Crystal record: Bi2InN3 (I4/mmm)

This crystal was modelled from Sc2InN3 (I4/mmm; itself made from ScN by substitution) by replacing Sc by Bi.

The geometry is from PBE (Quantum ESPRESSO, 50 Ry cutoff) under symmetry constraints. Values from the machine-learned potential PET-OMAD-S follow a separate relaxation.

Computing times, on virtual CPUs of a shared server
Method | k-points | One run
PBE (Quantum ESPRESSO) | 12×12×12 | 1.9 min on 8 CPUs
LAK (VASP) | 12×12×12 | not given
PET-OMAD-S | n/a | under 1 s on 1 CPU
One run is the wall time to compute the 6-atom cell from scratch, at fixed geometry with those k-points, plus any analysis of its bands, orbitals and charges, which differs between methods.

A machine-learned potential finds that this structure, once disturbed, distorts and gains at least 81 meV per atom. The density of states is a broadened average over interpolated bands, and can be 20% or more from the value at the Fermi level itself. The orbitals' densities at the program's own Fermi level add up to more than the PBE density of states. Two such values in three are over 10% too low, and some by half.

The crystal is tetragonal (I4/mmm). Its primitive cell in POSCAR format:
Bi2InN3
1.0
0 -3.5637 0
-3.5637 0 0
1.7818 -1.7818 -7.7137
N Bi In
3 2 1
Direct
0.5 0.5 0
0.1412 0.8588 0.7177
0.8588 0.1412 0.2823
0.3477 0.6523 0.3046
0.6523 0.3477 0.6954
0 0 0

At 0 K, PET-OMAD-S finds it unstable, with imaginary vibration at the zone centre (down to 193i cm⁻¹). In PBE it is unstable against its elements.

Property | Method and value
Formation energy (eV/atom) | PBE gives 0.630, PET-OMAD-S gives 0.498
Volume per atom (Å³) | PBE gives 16.33, PET-OMAD-S gives 15.61
Density of states at E_F (states/eV per atom) | PBE gives 0.05

It has no band gap in PBE.